Magnetic moments of Tm3Mn3Sb4 (Fdd2)

The starting structure is that of Zr3Ni3Sb4 (I-43d), with Zr replaced by Tm, and Ni replaced by Mn.

Method
VASP relaxed the atoms and the lattice in PBE, with PBE PAW potentials (Mn_pv, Sb, Tm_3), a 520 eV cutoff, Gaussian smearing of 0.1 eV and 4×4×4 k-points along the computed cell's own vectors. The spins are collinear and spin–orbit coupling is left out, so no moment has an orbital part. An atom's moment is the part within a sphere round it, so the atoms' moments needn't add up to the cell's. In a test, such moments on V to Ni lay typically 0.2 to 0.4 μB from measured ordered moments. In a test, a search of spin orders like the one below ended with antiparallel spins for three in four known antiferromagnets, and with parallel ones for seven in eight ferromagnets.

Computing times, on virtual CPUs of a shared Intel Xeon server
Method | k-points | Work | Runs | Total CPU time
PBE (VASP) | 4×4×4 | 1 cell of 20 atoms, relaxed | 10 | 8.1 h
A total includes any relaxation, mostly from another method's geometry, and further runs for band edges, spin states, other properties or references, whose cells and meshes can differ.

The 4f electrons of Tm are frozen in the core, as in Tm³⁺, so no computed moment includes theirs. By Hund's rules the free ion has 7 μB, from spin and orbit together, and a crystal's field can lower that. The PBE formation energy is against the pure elements, each relaxed by the same method, and has no fitted corrections. In a test on known compounds, such values lay typically 0.05 eV per atom from measured enthalpies, and over 0.18 in one case of ten. It doesn't show whether the crystal is stable against other compounds.

Structure
The crystal is orthorhombic (Fdd2). Its 20-atom cell in POSCAR format:
Tm3Mn3Sb4
1.0
-4.8247 4.8247 4.8675
4.8247 -4.8247 4.8675
4.9132 4.9132 -4.8675
Mn Sb Tm
6 8 6
Direct
0.8727 0.2562 0.1267
0.3775 0.6275 0.75
0.6295 0.746 0.3733
0.7562 0.3727 0.6267
0.246 0.1295 0.8733
0.1275 0.8775 0.25
0.4963 0.0013 0.8599
0.1364 0.1413 0.1401
0.8696 0.5042 0.0012
0.003 0.8684 0.4988
0.3684 0.503 0.9988
0.0042 0.3696 0.5012
0.5013 0.9963 0.3599
0.6413 0.6364 0.6401
0.6062 0.3562 0.25
0.3888 0.2501 0.635
0.115 0.7538 0.865
0.7501 0.8888 0.135
0.2538 0.615 0.365
0.8562 0.1062 0.75

Spin moments in μB, without the 4f electrons of Tm, in the same order of atoms:
PBE: 2.96 3.00 2.96 −2.96 −2.96 −3.00 0.00 0.00 0.01 0.01 −0.01 −0.01 0.00 0.00 0.01 0.06 0.06 −0.06 −0.06 −0.01

Results
Property | Method and value
Net spin moment of the 20-atom cell, without the 4f electrons of Tm | PBE gives 0.00 μB
Formation energy | PBE gives −0.360 eV/atom
Volume | PBE gives 23.08 Å³ per atom

In PBE the state given has antiparallel spins that cancel, and no gap or one of under 0.1 eV. Its spins started with sizes of 4 μB on Mn. The crystal was first relaxed from a start with parallel spins, and two other patterns of signs were then tried at that geometry. The lower lay 90 meV per atom of Mn below the first state, so it was relaxed in its turn and is the one given. The first had parallel spins, with a net moment of 20.60 μB for this cell. An order that wasn't tried may lie lower. The relaxation kept the symmetry of the atoms and their starting spins. Any distortions of under 0.02 Å were then averaged out. The crystal started in the space group I-43d and ended in Fdd2. That change may belong to this one state at 0 K, and need not be seen in a sample.